Orthorhombic YSeO from first principles

This crystal was built from YSO (Cmce) by replacing S by Se.

Method
We optimised the atoms and lattice with plane-wave r2SCAN in our DFT code, keeping the symmetry. For comparison we relaxed it with the hybrid HSE06 (our DFT code), PBEsol (our DFT code) and the machine-learned potential SevenNet-l3i5.

Computing times, on virtual CPUs of a shared AMD EPYC server
Method | k-points | One run
r2SCAN (our DFT code) | 7×7×6 | 1.9 min on 1 CPU
PBEsol (our DFT code) | 7×7×6 | 64 s on 1 CPU
r2SCAN+D3(BJ) (our DFT code) | 7×7×6 | 68 s on 1 CPU
HSE06 (our DFT code) | 7×7×6 | 44 s on 12 CPUs
ωB97X (VASP) | 3×3×3 | not given
SevenNet-l3i5 | n/a | under 1 s on 1 CPU
One run is the wall time to compute the 12-atom cell from scratch, at fixed geometry with those k-points, plus any analysis of its bands, orbitals and charges, which differs between methods. Semilocal runs correct the energies, forces and stresses of ωB97X (VASP) for a coarse k-mesh, and a single run's time leaves them out.

Properties
Property | r2SCAN | HSE06 | PBEsol | SevenNet-l3i5
Band gap (eV) | 0.49 | 0.94 | 0.00 | n/a
Formation energy (eV/atom) | −2.797 | −2.702 | −2.611 | −2.527
Volume per atom (Å³) | 18.02 | 17.90 | 17.52 | 18.44
Bulk modulus (GPa) | n/a | 102 | 104 | 82
Harmonic-mean hole mass (m_e) | 0.40 | 0.38 | n/a | n/a
Shear modulus (GPa) | n/a | 49 | 47 | 39

In r2SCAN the gap is indirect; the valence edge is mainly Se p; the conduction edge is mainly Se p. ωB97X typically makes a semiconductor's gap 4.2 eV too wide. The hybrid ωB97X in the program VASP disagrees on the band gap, giving 5.71 eV.

Stability
At 0 K, PBEsol finds no imaginary vibration at the zone centre.

Structure
The crystal is orthorhombic (Cmce). Its primitive cell in fractional coordinates:
a, b, c = 7.018, 7.018, 5.814 Å; α, β, γ = 90°, 90°, 49.03°
O 0.0088 0.4912 0.25
O 0.9912 0.5088 0.75
O 0.4912 0.0088 0.75
O 0.5088 0.9912 0.25
Se 0.8561 0.1439 0.6448
Se 0.1439 0.8561 0.3552
Se 0.6439 0.3561 0.1448
Se 0.3561 0.6439 0.8552
Y 0.1704 0.1704 0
Y 0.8296 0.8296 0
Y 0.3296 0.3296 0.5
Y 0.6704 0.6704 0.5

Y has 4 O at 2.26 to 2.33 Å.